Relaxed structures: Zr6ZnSb2

Films of Zr6ZnSb2 with (10-10) faces were cut to different thicknesses. Each has the bulk's composition, and bare surfaces. Indices refer to the conventional cell of the ordered crystal (P-62m). The in-plane lattice was held at the bulk's, and all atoms relaxed.

The (10-10) surface of Zr6ZnSb2 (P-62m), 6.6 Å film, relaxed in r2SCAN:
9
Lattice="3.8513 0 0 0 7.6967 0 0 0 18.3388" pbc="T T F"
Sb 1.926 0.05 6.91
Zr 0 5.517 6.875
Zr 1.926 2.888 7.513
Zr 0 0.7 9.169
Zn 0 3.681 9.169
Zr 1.926 5.647 9.169
Zr 1.926 2.888 10.826
Sb 1.926 0.05 11.429
Zr 0 5.517 11.464

The (10-10) surface of Zr6ZnSb2 (P-62m), 6.6 Å film, relaxed in PBEsol:
9
Lattice="3.7902 0 0 0 7.6339 0 0 0 18.3388" pbc="T T F"
Sb 1.895 0.047 6.932
Zr 0 5.437 6.887
Zr 1.895 2.869 7.48
Zr 0 0.733 9.169
Zn 0 3.665 9.169
Zr 1.895 5.614 9.169
Zr 1.895 2.869 10.859
Sb 1.895 0.047 11.407
Zr 0 5.437 11.452

The (10-10) surface of Zr6ZnSb2 (P-62m), 13.2 Å film, relaxed in r2SCAN:
18
Lattice="3.8513 0 0 0 7.6967 0 0 0 24.9499" pbc="T T F"
Zr 0 5.501 6.795
Sb 1.926 0.055 6.918
Zr 1.926 2.932 7.451
Zn 0 3.777 9.131
Zr 0 0.721 9.155
Zr 1.926 5.698 9.166
Zr 1.926 2.882 10.766
Sb 1.926 7.681 11.384
Zr 0 5.387 11.839
Zr 0 1.539 13.111
Sb 1.926 3.833 13.566
Zr 1.926 6.73 14.184
Zr 1.926 1.85 15.784
Zr 0 4.569 15.795
Zn 0 7.626 15.818
Zr 1.926 6.781 17.499
Sb 1.926 3.903 18.032
Zr 0 1.652 18.155

The (10-10) surface of Zr6ZnSb2 (P-62m), 13.2 Å film, relaxed in PBEsol:
18
Lattice="3.7902 0 0 0 7.6339 0 0 0 24.9499" pbc="T T F"
Zr 0 5.419 6.847
Sb 1.895 0.046 6.953
Zr 1.895 2.894 7.496
Zr 0 0.735 9.178
Zn 0 3.756 9.171
Zr 1.895 5.67 9.186
Zr 1.895 2.858 10.795
Sb 1.895 7.626 11.388
Zr 0 5.35 11.845
Zr 0 1.533 13.105
Sb 1.895 3.809 13.562
Zr 1.895 6.675 14.155
Zr 1.895 1.853 15.764
Zr 0 4.552 15.772
Zn 0 7.573 15.779
Zr 1.895 6.711 17.454
Sb 1.895 3.863 17.997
Zr 0 1.602 18.103

The (10-10) surface of Zr6ZnSb2 (P-62m), 19.8 Å film, relaxed in r2SCAN:
27
Lattice="3.8513 0 0 0 7.6967 0 0 0 31.561" pbc="T T F"
Zr 0 5.505 6.764
Sb 1.926 0.06 6.89
Zr 1.926 2.939 7.426
Zr 0 0.732 9.127
Zn 0 3.785 9.105
Zr 1.926 5.706 9.139
Zr 1.926 2.892 10.742
Sb 1.926 7.688 11.357
Zr 0 5.388 11.811
Zr 0 1.549 13.084
Sb 1.926 3.835 13.558
Zr 1.926 6.742 14.16
Zr 1.926 1.862 15.781
Zr 0 4.563 15.781
Zn 0 7.685 15.781
Zr 1.926 6.742 17.401
Sb 1.926 3.835 18.003
Zr 0 1.549 18.477
Zr 0 5.388 19.75
Sb 1.926 7.688 20.204
Zr 1.926 2.892 20.819
Zr 0 0.732 22.434
Zr 1.926 5.706 22.422
Zn 0 3.785 22.456
Zr 1.926 2.939 24.135
Sb 1.926 0.06 24.671
Zr 0 5.505 24.797

The (10-10) surface of Zr6ZnSb2 (P-62m), 19.8 Å film, relaxed in PBEsol:
27
Lattice="3.7902 0 0 0 7.6339 0 0 0 31.561" pbc="T T F"
Zr 0 5.426 6.843
Sb 1.895 0.053 6.955
Zr 1.895 2.902 7.501
Zr 0 0.745 9.18
Zn 0 3.764 9.173
Zr 1.895 5.677 9.188
Zr 1.895 2.864 10.797
Sb 1.895 7.628 11.391
Zr 0 5.345 11.844
Zr 0 1.537 13.11
Sb 1.895 3.807 13.578
Zr 1.895 6.683 14.163
Zr 1.895 1.861 15.781
Zr 0 4.529 15.781
Zn 0 7.622 15.781
Zr 1.895 6.683 17.398
Sb 1.895 3.807 17.983
Zr 0 1.537 18.451
Zr 0 5.345 19.717
Sb 1.895 7.628 20.17
Zr 1.895 2.864 20.764
Zr 0 0.745 22.381
Zn 0 3.764 22.388
Zr 1.895 5.677 22.373
Zr 1.895 2.902 24.06
Sb 1.895 0.053 24.606
Zr 0 5.426 24.718
